Computed properties of Bi5SbS3Te6 (Cm)

The starting structure is that of Bi2Te3 (R-3m), with 1/6 of the Bi replaced by Sb and 1/3 of the Te replaced by S in one ordered arrangement.

Structure relaxed by r2SCAN+D3(BJ) in a DFT program. Also run on that structure: the hybrid HSE06+D3(BJ).

Computing times, on virtual CPUs of a shared AMD EPYC server
Method | k-points | One run
r2SCAN+D3(BJ) | 6×6×3 | 3.7 min on 2 CPUs
r2SCAN+D3(BJ)+SOC | 6×6×3 | 96 s on 8 CPUs
HISS+SOC | 4×4×2 | 5 min on 16 CPUs
HSE06+D3(BJ) | 4×4×2 | 1.9 min on 4 CPUs
One run is the wall time to compute the 15-atom cell from scratch, at fixed geometry with those k-points, plus any analysis of its bands, orbitals and charges, which differs between methods. Semilocal runs correct the energies, forces and stresses of HSE06+D3(BJ) for a coarse k-mesh, and a single run's time leaves them out.

Spin-orbit coupling is left out of the properties listed below, though the crystal holds Bi, Sb and Te. The formation energy's elemental references include the S8 molecule. The HSE06+D3(BJ) k-mesh is coarse, which can put its gap about 0.05 eV off.

The crystal is monoclinic (Cm). Its primitive cell in POSCAR format:
Bi5SbS3Te6
1.0
0 -4.2476 0
-11.0374 2.1238 -0.052
4.8566 0 -10.2098
S Sb Te Bi
3 1 6 5
Direct
0.4894 0.9789 0.6801
0.8132 0.6264 0.6656
0.6635 0.327 0.9918
0.2559 0.5118 0.1742
0.996 0.992 0.9945
0.8438 0.6876 0.3469
0.3342 0.6684 0.9971
0.1955 0.391 0.3618
0.1412 0.2824 0.6285
0.5272 0.0544 0.366
0.6015 0.2031 0.1903
0.7356 0.4713 0.798
0.9311 0.8623 0.1992
0.0725 0.1451 0.8155
0.3993 0.7985 0.7907

Property | r2SCAN+D3(BJ) | HSE06+D3(BJ)
Band gap (eV) | 0.63 | 0.79
Formation energy (eV/atom) | −0.279 | n/a
Volume per atom (Å³) | 31.98 | n/a
Harmonic-mean electron mass (m_e) | n/a | 0.350

In r2SCAN+D3(BJ) the gap is indirect; the valence edge is mainly Te p; the conduction edge is mainly Bi p and Te p. r2SCAN+D3(BJ)+SOC in a DFT program disagrees on the band gap, giving 0.00 eV. The hybrid HISS+SOC in a DFT program disagrees on the band gap, giving 0.10 eV.

At 0 K, the machine-learned potential PET-OMAD-S+D3(BJ) finds no imaginary vibration in a supercell of 60 atoms.